Crystal record: CsRbSb2STe3 (P1)

This crystal was modelled from Rb2Sb2STe3 (P1) by replacing 50% of the Rb by Cs in an ordered pattern.

How was it computed?
We optimised the atoms and lattice with plane-wave r2SCAN in our DFT code. We then ran the hybrid HSE06 (VASP) on the result. For comparison we relaxed it with PBEsol (our DFT code).

Computing times, on virtual CPUs of a shared AMD EPYC server
Method | k-points | One run
r2SCAN (our DFT code) | 4×4×3 | 2.5 min on 1 CPU
PBEsol (our DFT code) | 4×4×3 | 1.8 min on 1 CPU
r2SCAN+D3(BJ)-ATM (our DFT code) | 4×4×3 | 68 s on 1 CPU
PBE0-1/3 (VASP) | 2×2×2 | not given
HSE06 (VASP) | 2×2×2 | not given
One run is the wall time to compute the 8-atom cell from scratch, at fixed geometry with those k-points, plus any analysis of its bands, orbitals and charges, which differs between methods.

Spin-orbit coupling is left out of the properties listed below, though the crystal holds Sb and Te. The formation energy's elemental references include the S8 molecule.

What does the calculation predict?
Property | Method and value
Band gap (eV) | r2SCAN gives 1.45, HSE06 gives 1.81, PBEsol gives 1.03
Formation energy (eV/atom) | r2SCAN gives −0.681, PBEsol gives −0.534
Volume per atom (Å³) | r2SCAN gives 43.22, PBEsol gives 40.08
Bulk modulus (GPa) | PBEsol gives 11

In r2SCAN the gap is indirect; the valence edge is mainly Te p; the conduction edge is mainly Sb p and Te p. PBE0-1/3 typically makes a semiconductor's gap 1.1 eV too wide. The hybrid PBE0-1/3 in the program VASP disagrees on the band gap, giving 2.92 eV.

What is known of its stability?
At 0 K, r2SCAN finds a vibration that is very soft or unstable.

Where are the atoms?
data_CsRbSb2STe3
_symmetry_space_group_name_H-M 'P1'
_symmetry_Int_Tables_number 1
_cell_length_a 6.853
_cell_length_b 7.277
_cell_length_c 7.611
_cell_angle_alpha 108.05
_cell_angle_beta 97.91
_cell_angle_gamma 101.3
loop_
_atom_site_label
_atom_site_fract_x
_atom_site_fract_y
_atom_site_fract_z
S1 0.502 0.0941 0.0397
Cs1 0.9844 0.9943 0.0524
Rb1 0.3544 0.7331 0.6084
Sb1 0.5657 0.404 0.9863
Sb2 0.7158 0.259 0.4569
Te1 0.3369 0.2138 0.5545
Te2 0.8025 0.6285 0.4052
Te3 0.9362 0.4223 0.856